Relaxed structures: V5B2Si

The amount of C in V5B2Si was varied, by putting it in place of one B atom in cells of 32 and 16 atoms. In each cell the atoms and the lattice relaxed.

C substituting for B in V5B2Si (I4/mcm), 12.5% C, relaxed in r2SCAN (VASP):
{"group": "Cmm2", "cell": {"a": 8.122, "b": 10.685, "c": 8.12}, "sites": [["B", "2a", 0, 0, 0.6342], ["B", "2a", 0, 0, 0.8654], ["B", "2b", 0, 0.5, 0.1331], ["B", "4d", 0.1153, 0.5, 0.75], ["B", "4d", 0.1155, 0, 0.25], ["C", "2b", 0, 0.5, 0.3645], ["Si", "4c", 0.25, 0.25, 0.0014], ["Si", "4c", 0.25, 0.25, 0.5003], ["V", "4d", 0.2482, 0.5, 0.4988], ["V", "4d", 0.2497, 0.5, 0.0006], ["V", "4e", 0, 0.1377, 0.4192], ["V", "4e", 0, 0.1378, 0.0814], ["V", "4e", 0, 0.362, 0.9187], ["V", "4e", 0, 0.364, 0.5777], ["V", "8f", 0.1671, 0.3636, 0.2517], ["V", "8f", 0.1692, 0.1378, 0.7501]]}

C substituting for B in V5B2Si (I4/mcm), 12.5% C, relaxed in PBEsol (Quantum ESPRESSO):
{"group": "Cmm2", "cell": {"a": 8.075, "b": 10.632, "c": 8.072}, "sites": [["B", "2a", 0, 0, 0.6335], ["B", "2a", 0, 0, 0.8659], ["B", "2b", 0, 0.5, 0.1324], ["B", "4d", 0.1158, 0.5, 0.7499], ["B", "4d", 0.116, 0, 0.2501], ["C", "2b", 0, 0.5, 0.3652], ["Si", "4c", 0.25, 0.25, 0.0016], ["Si", "4c", 0.25, 0.25, 0.5004], ["V", "4d", 0.2481, 0.5, 0.4987], ["V", "4d", 0.2497, 0.5, 0.0005], ["V", "4e", 0, 0.1375, 0.0814], ["V", "4e", 0, 0.1375, 0.419], ["V", "4e", 0, 0.3622, 0.9186], ["V", "4e", 0, 0.3646, 0.5772], ["V", "8f", 0.1668, 0.364, 0.2519], ["V", "8f", 0.1691, 0.1375, 0.7501]]}

C substituting for B in V5B2Si (I4/mcm), 25% C, relaxed in r2SCAN (VASP):
{"group": "Fmm2", "cell": {"a": 8.103, "b": 10.666, "c": 8.095}, "sites": [["B", "4a", 0, 0, 0.8823], ["B", "8d", 0.1154, 0, 0.5], ["C", "4a", 0, 0, 0.1149], ["Si", "8b", 0.25, 0.25, 0.2517], ["V", "8c", 0, 0.1364, 0.3283], ["V", "8c", 0, 0.1384, 0.6685], ["V", "8d", 0.2485, 0, 0.2494], ["V", "16e", 0.1667, 0.1368, 0.0017]]}

C substituting for B in V5B2Si (I4/mcm), 25% C, relaxed in PBEsol (Quantum ESPRESSO):
{"group": "Fmm2", "cell": {"a": 8.055, "b": 10.61, "c": 8.046}, "sites": [["B", "4a", 0, 0, 0.1186], ["B", "8d", 0.116, 0, 0.5], ["C", "4a", 0, 0, 0.8843], ["Si", "8b", 0.25, 0.25, 0.248], ["V", "8c", 0, 0.1359, 0.6721], ["V", "8c", 0, 0.1383, 0.3317], ["V", "8d", 0.2483, 0, 0.7508], ["V", "16e", 0.1664, 0.1364, 0.998]]}
